Crystal record: NaAgGeS3 (P21)

This crystal was derived from Ag2GeS3 (Cmc21) by replacing 50% of the Ag by Na in an ordered pattern.

VASP relaxed the cell in r2SCAN, with PBE PAW potentials (Na_pv, S, Ge_d, Ag), a 500 eV cutoff, Gaussian smearing of 0.02 eV. That geometry also served for the hybrid r2SCAN0 (VASP). A copy was also relaxed with PBE (GPAW).

Computing times, on virtual CPUs of a shared server
Method | k-points | One run
r2SCAN (VASP) | 5×5×4 | not given
r2SCAN (GPAW) | 5×5×4 | 3.2 min on 6 CPUs
PBE (GPAW) | 5×5×4 | 3.9 min on 2 CPUs
rSCAN (GPAW) | 5×5×4 | 3.5 min on 6 CPUs
r2SCAN0 (VASP) | 3×3×2 | not given
One run is the wall time to compute the 12-atom cell from scratch, at fixed geometry with those k-points, plus any analysis of its bands, orbitals and charges, which differs between methods.

The formation energy's elemental references include the S8 molecule.

Property | Method and value
Band gap (eV) | r2SCAN gives 1.86, r2SCAN0 gives 3.58, PBE gives 1.28
Formation energy (eV/atom) | r2SCAN gives −0.641, PBE gives −0.538
Volume per atom (Å³) | r2SCAN gives 23.65, PBE gives 24.48
Harmonic-mean electron mass (m_e) | r2SCAN gives 0.318, PBE gives 0.277
Harmonic-mean hole mass (m_e) | r2SCAN gives 1.26

In r2SCAN the gap is indirect; the valence edge is mainly S p and Ag d; the conduction edge is mainly S s, S p and Ge s.

At 0 K, the machine-learned potential MACE-MPA-0 finds a vibration that is very soft or unstable.

data_NaAgGeS3
_symmetry_space_group_name_H-M 'P21'
_symmetry_Int_Tables_number 4
_cell_length_a 7.181
_cell_length_b 6.243
_cell_length_c 7.217
_cell_angle_alpha 90
_cell_angle_beta 118.69
_cell_angle_gamma 90
loop_
_atom_site_label
_atom_site_fract_x
_atom_site_fract_y
_atom_site_fract_z
S1 0.3779 0.8385 0.3558
S2 0.0492 0.3897 0.3275
S3 0.3849 0.3836 0.0663
Ge1 0.3497 0.4684 0.3389
Na1 0.0211 0.4465 0.6929
Ag1 0.7052 0.4904 0.0143